Er4Ni7Ge6 (Im-3m)

The starting structure is that of Tb4Ir7Ge6 (Im-3m), with Tb replaced by Er, and Ir replaced by Ni.

Method
VASP relaxed the atoms and the lattice in PBE, with PBE PAW potentials (Ni_pv, Ge_d, Er_3), a 520 eV cutoff, Gaussian smearing of 0.1 eV and 5×5×5 k-points along the computed cell's own vectors. The spins are collinear and spin–orbit coupling is left out, so no moment has an orbital part. An atom's moment is the part within a sphere round it, so the atoms' moments needn't add up to the cell's.

Computing times, on virtual CPUs of a shared server
Method | k-points | Work | Runs | Total CPU time
PBE (VASP) | 5×5×5 | 1 cell of 17 atoms, relaxed | 4 | 2 h
A total includes any relaxation, mostly from another method's geometry, and further runs for band edges, spin states, other properties or references, whose cells and meshes can differ.

The 4f electrons of Er are frozen in the core, as in Er³⁺, so no computed moment includes theirs. By Hund's rules the free ion has 9 μB, from spin and orbit together, and a crystal's field can lower that. The PBE formation energy is against the pure elements, each relaxed by the same method, and has no fitted corrections. In a test on known compounds, such values lay typically 0.05 eV per atom from measured enthalpies, and over 0.18 in one case of ten. It doesn't show whether the crystal is stable against other compounds.

Structure
The crystal is cubic (Im-3m). Its 17-atom cell in extended XYZ format, in Å:
17
Lattice="-4.0713 4.0713 4.0713 4.0713 -4.0713 4.0713 4.0713 4.0713 -4.0713" pbc="T T T"
Ni 0 4.071 2.036
Ni 0 2.036 4.071
Ni 2.036 4.071 0
Ni 4.071 2.036 0
Ni 4.071 0 2.036
Ni 2.036 0 4.071
Ni 0 0 0
Ge 0 0 5.497
Ge 0 2.645 0
Ge 2.645 0 0
Ge 0 0 2.645
Ge 0 5.497 0
Ge 5.497 0 0
Er 2.036 2.036 -2.036
Er 2.036 -2.036 2.036
Er -2.036 2.036 2.036
Er 2.036 2.036 2.036

Spin moments in μB, without the 4f electrons of Er, in the same order of atoms:
PBE: 0.00 0.00 0.00 0.00 0.00 0.00 0.00 0.00 0.00 0.00 0.00 0.00 0.00 0.00 0.00 0.00 0.00

Results
Property | Method and value
Net spin moment of the 17-atom cell, without the 4f electrons of Er | PBE gives 0.00 μB
Formation energy | PBE gives −0.660 eV/atom
Volume | PBE gives 15.88 Å³ per atom

In PBE the state given has no atom with a moment of 0.1 μB or more, and no gap or one of under 0.1 eV. Its spins started with sizes of 1.5 μB on Ni. The crystal was first relaxed from a start with parallel spins, and two other patterns of signs were then tried at that geometry. Both ended with much the same moments as the first. An order that wasn't tried may lie lower. The relaxation kept the symmetry of the atoms and their starting spins. Any distortions of under 0.02 Å were then averaged out.